Tetragonal Be8VZn4 from first principles

The starting structure is that of Be12Ta (I4/mmm), with Ta replaced by V, and the Be on one of its sites replaced by Zn.

VASP relaxed the atoms and the lattice in PBE, with PBE PAW potentials (Be, V_pv, Zn), a 520 eV cutoff, Gaussian smearing of 0.1 eV and 7×7×7 k-points along the computed cell's own vectors. The spins are collinear and spin–orbit coupling is left out, so no moment has an orbital part. An atom's moment is the part within a sphere round it, so the atoms' moments needn't add up to the cell's. In a test, a search of spin orders like the one below ended with antiparallel spins for three in four known antiferromagnets, and with parallel ones for seven in eight ferromagnets.

Computing times, on virtual CPUs of a shared Intel Xeon server
Method | k-points | Work | Runs | Total CPU time
PBE (VASP) | 7×7×7 | 1 cell of 13 atoms, relaxed | 6 | 4.5 h
A total includes any relaxation, mostly from another method's geometry, and further runs for band edges, spin states, other properties or references, whose cells and meshes can differ.

The PBE formation energy is against the pure elements, each relaxed by the same method, and has no fitted corrections. In a test on known compounds, such values lay typically 0.05 eV per atom from measured enthalpies, and over 0.18 in one case of ten. It doesn't show whether the crystal is stable against other compounds.

Net spin moment of the 13-atom cell: PBE gives 0.00 μB
Formation energy: PBE gives −0.011 eV/atom
Volume: PBE gives 10.23 Å³ per atom

In PBE the state given has no atom with a moment of 0.1 μB or more, and no gap or one of under 0.1 eV. Its spins started with sizes of 2.5 μB on V. The crystal was first relaxed from a start with parallel spins, and two other patterns of signs were then tried at that geometry. The first state is the one given. The nearest other had antiparallel spins that cancel, and lay within 1 meV per atom of V of it, above or below. So small a difference leaves the true order open. The relaxation kept the symmetry of the atoms and their starting spins. Any distortions of under 0.02 Å were then averaged out.

The crystal is tetragonal, I4/mmm (No. 139), with a = 7.775 Å, c = 4.399 Å. These and the sites are of the conventional cell, and the computed one has 13 atoms.

Element | Site | Position | Spin moment in PBE (μB)
Be | 8f | 1/4, 1/4, 1/4 | 0.00
Be | 8j | 0, 0.1961, 1/2 | 0.00
V | 2a | 0, 0, 0 | 0.00
Zn | 8i | 0, 0.3398, 0 | 0.00